Relaxed structures: Pb2TiSnO6

In Pb2TiSnO6, one Pb atom in 8 (site 2 of 2) was replaced by Al, In or Bi. All runs used one cell of 40 atoms, in which the atoms and the lattice relaxed.

Pb2TiSnO6 (R3), relaxed in r2SCAN:
{"group": "R3", "cell": {"a": 5.306, "c": 20.729}, "sites": [["O", "9b", 0.0118, 0.6401, 0.5529], ["O", "9b", 0.0125, 0.3717, 0.447], ["Pb", "3a", 0, 0, 0.3921], ["Pb", "3a", 0, 0, 0.608], ["Sn", "3a", 0, 0, 0.1664], ["Ti", "3a", 0, 0, 0.8336]]}

Pb2TiSnO6 (R3), relaxed in PBEsol:
{"group": "R3", "cell": {"a": 5.329, "c": 19.526}, "sites": [["O", "9b", 0.0123, 0.6368, 0.5564], ["O", "9b", 0.0147, 0.376, 0.4434], ["Pb", "3a", 0, 0, 0.3866], ["Pb", "3a", 0, 0, 0.6137], ["Sn", "3a", 0, 0, 0.1658], ["Ti", "3a", 0, 0, 0.8343]]}

Bi substituting for Pb (site 2 of 2) in Pb2TiSnO6 (R3), 1 in 8, spin-polarized, relaxed in r2SCAN:
{"group": "R3", "cell": {"a": 10.645, "c": 20.561}, "sites": [["Bi", "3a", 0, 0, 0.3985], ["O", "9b", 0.0176, 0.1712, 0.2199], ["O", "9b", 0.0188, 0.8447, 0.1127], ["O", "9b", 0.0196, 0.6714, 0.2188], ["O", "9b", 0.0203, 0.3471, 0.1128], ["O", "9b", 0.1536, 0.4819, 0.2204], ["O", "9b", 0.1588, 0.6699, 0.1122], ["O", "9b", 0.1603, 0.0124, 0.8866], ["O", "9b", 0.1619, 0.1471, 0.7799], ["Pb", "3a", 0, 0, 0.6092], ["Pb", "9b", 0.001, 0.4997, 0.3913], ["Pb", "9b", 0.0019, 0.5026, 0.6083], ["Sn", "3a", 0, 0, 0.1644], ["Sn", "9b", 0.0002, 0.4983, 0.1667], ["Ti", "3a", 0, 0, 0.8327], ["Ti", "9b", 0.0042, 0.5005, 0.8356]]}

Bi substituting for Pb (site 2 of 2) in Pb2TiSnO6 (R3), 1 in 8, spin-polarized, relaxed in PBEsol:
{"group": "R3", "cell": {"a": 10.711, "c": 19.24}, "sites": [["Bi", "3a", 0, 0, 0.3947], ["O", "9b", 0.0206, 0.1724, 0.2234], ["O", "9b", 0.021, 0.8456, 0.1086], ["O", "9b", 0.0223, 0.672, 0.2228], ["O", "9b", 0.023, 0.3485, 0.1086], ["O", "9b", 0.1531, 0.4801, 0.2229], ["O", "9b", 0.1541, 0.672, 0.1076], ["O", "9b", 0.1596, 0.1442, 0.7767], ["O", "9b", 0.1607, 0.0146, 0.8912], ["Pb", "3a", 0, 0, 0.6145], ["Pb", "9b", 0.0005, 0.5021, 0.615], ["Pb", "9b", 0.0023, 0.5005, 0.3854], ["Sn", "3a", 0, 0, 0.1636], ["Sn", "9b", 0.1651, 0.3337, 0.4993], ["Ti", "3a", 0, 0, 0.8349], ["Ti", "9b", 0.0042, 0.5013, 0.8359]]}
